Relaxed structures: Ga4Al2BP7

In Ga4Al2BP7, one Ga atom in 16 (site 4 of 4) was replaced by Cd or Sn. All runs used one cell of 56 atoms, in which the atoms and the lattice relaxed.

Cd substituting for Ga (site 4 of 4) in Ga4Al2BP7 (R3m), 1 in 16, spin-polarized, relaxed in r2SCAN:
{"group": "R3m", "cell": {"a": 7.565, "c": 65.415}, "sites": [["Al", "3a", 0, 0, 0.1434], ["Al", "3a", 0, 0, 0.5737], ["Al", "9b", 0.0008, 0.5004, 0.1424], ["Al", "9b", 0.0008, 0.5004, 0.5733], ["B", "3a", 0, 0, 0.9985], ["B", "9b", 0.1691, 0.3382, 0.3311], ["Cd", "3a", 0, 0, 0.7102], ["Ga", "3a", 0, 0, 0.2883], ["Ga", "3a", 0, 0, 0.4263], ["Ga", "3a", 0, 0, 0.8577], ["Ga", "9b", 0.0006, 0.5003, 0.7106], ["Ga", "9b", 0.167, 0.3339, 0.6222], ["Ga", "9b", 0.1672, 0.3344, 0.1914], ["Ga", "9b", 0.1689, 0.3378, 0.7605], ["P", "3a", 0, 0, 0.1076], ["P", "3a", 0, 0, 0.2524], ["P", "3a", 0, 0, 0.3902], ["P", "3a", 0, 0, 0.5376], ["P", "3a", 0, 0, 0.6726], ["P", "3a", 0, 0, 0.8216], ["P", "3a", 0, 0, 0.9685], ["P", "9b", 0.0007, 0.5004, 0.5372], ["P", "9b", 0.0009, 0.5004, 0.1061], ["P", "9b", 0.002, 0.501, 0.9679], ["P", "9b", 0.0028, 0.5014, 0.6744], ["P", "9b", 0.167, 0.334, 0.5862], ["P", "9b", 0.1676, 0.3351, 0.1554], ["P", "9b", 0.1746, 0.3491, 0.725]]}

Cd substituting for Ga (site 4 of 4) in Ga4Al2BP7 (R3m), 1 in 16, spin-polarized, relaxed in PBEsol:
{"group": "R3m", "cell": {"a": 7.537, "c": 65.299}, "sites": [["Al", "3a", 0, 0, 0.1434], ["Al", "3a", 0, 0, 0.5738], ["Al", "9b", 0.0008, 0.5004, 0.1422], ["Al", "9b", 0.001, 0.5005, 0.5734], ["B", "3a", 0, 0, 0.9987], ["B", "9b", 0.1686, 0.3371, 0.3313], ["Cd", "3a", 0, 0, 0.7101], ["Ga", "3a", 0, 0, 0.2884], ["Ga", "3a", 0, 0, 0.4261], ["Ga", "3a", 0, 0, 0.8576], ["Ga", "9b", 0.0008, 0.5004, 0.7105], ["Ga", "9b", 0.1669, 0.3338, 0.6224], ["Ga", "9b", 0.1673, 0.3345, 0.1914], ["Ga", "9b", 0.169, 0.338, 0.7603], ["P", "3a", 0, 0, 0.1075], ["P", "3a", 0, 0, 0.2525], ["P", "3a", 0, 0, 0.3901], ["P", "3a", 0, 0, 0.5377], ["P", "3a", 0, 0, 0.6726], ["P", "3a", 0, 0, 0.8216], ["P", "3a", 0, 0, 0.9687], ["P", "9b", 0.0009, 0.5004, 0.1059], ["P", "9b", 0.0009, 0.5004, 0.5372], ["P", "9b", 0.0021, 0.5011, 0.9681], ["P", "9b", 0.0022, 0.5011, 0.6742], ["P", "9b", 0.167, 0.3341, 0.5865], ["P", "9b", 0.1677, 0.3354, 0.1555], ["P", "9b", 0.1739, 0.3479, 0.7248]]}

Sn substituting for Ga (site 4 of 4) in Ga4Al2BP7 (R3m), 1 in 16, relaxed in r2SCAN:
{"group": "R3m", "cell": {"a": 7.595, "c": 65.002}, "sites": [["Al", "3a", 0, 0, 0.143], ["Al", "3a", 0, 0, 0.5739], ["Al", "9b", 0.0004, 0.5002, 0.1425], ["Al", "9b", 0.0007, 0.5003, 0.5738], ["B", "3a", 0, 0, 0.9986], ["B", "9b", 0.0071, 0.5036, 0.9984], ["Ga", "3a", 0, 0, 0.2889], ["Ga", "3a", 0, 0, 0.4264], ["Ga", "3a", 0, 0, 0.858], ["Ga", "9b", 0.1668, 0.3337, 0.1916], ["Ga", "9b", 0.167, 0.3339, 0.6227], ["Ga", "9b", 0.1672, 0.3345, 0.7605], ["Ga", "9b", 0.169, 0.338, 0.0431], ["P", "3a", 0, 0, 0.1066], ["P", "3a", 0, 0, 0.2527], ["P", "3a", 0, 0, 0.3901], ["P", "3a", 0, 0, 0.5375], ["P", "3a", 0, 0, 0.6722], ["P", "3a", 0, 0, 0.8216], ["P", "3a", 0, 0, 0.9685], ["P", "9b", 0.0004, 0.5002, 0.5373], ["P", "9b", 0.0011, 0.5006, 0.106], ["P", "9b", 0.0013, 0.5007, 0.9682], ["P", "9b", 0.1667, 0.3335, 0.5864], ["P", "9b", 0.167, 0.334, 0.1552], ["P", "9b", 0.1676, 0.3351, 0.0072], ["P", "9b", 0.1755, 0.351, 0.7242], ["Sn", "3a", 0, 0, 0.7104]]}

Sn substituting for Ga (site 4 of 4) in Ga4Al2BP7 (R3m), 1 in 16, relaxed in PBEsol:
{"group": "R3m", "cell": {"a": 7.568, "c": 64.888}, "sites": [["Al", "3a", 0, 0, 0.1429], ["Al", "3a", 0, 0, 0.574], ["Al", "9b", 0.0004, 0.5002, 0.1424], ["Al", "9b", 0.0007, 0.5004, 0.5738], ["B", "3a", 0, 0, 0.9987], ["B", "9b", 0.0061, 0.5031, 0.9985], ["Ga", "3a", 0, 0, 0.2891], ["Ga", "3a", 0, 0, 0.4262], ["Ga", "3a", 0, 0, 0.858], ["Ga", "9b", 0.1669, 0.3337, 0.1916], ["Ga", "9b", 0.167, 0.3339, 0.6229], ["Ga", "9b", 0.1672, 0.3345, 0.7604], ["Ga", "9b", 0.1691, 0.3383, 0.0429], ["P", "3a", 0, 0, 0.1065], ["P", "3a", 0, 0, 0.2529], ["P", "3a", 0, 0, 0.39], ["P", "3a", 0, 0, 0.5376], ["P", "3a", 0, 0, 0.672], ["P", "3a", 0, 0, 0.8216], ["P", "3a", 0, 0, 0.9687], ["P", "9b", 0.0005, 0.5002, 0.5374], ["P", "9b", 0.0011, 0.5005, 0.9684], ["P", "9b", 0.0012, 0.5006, 0.1058], ["P", "9b", 0.1667, 0.3335, 0.5866], ["P", "9b", 0.1671, 0.3341, 0.1552], ["P", "9b", 0.1673, 0.3347, 0.007], ["P", "9b", 0.176, 0.3521, 0.7241], ["Sn", "3a", 0, 0, 0.7103]]}
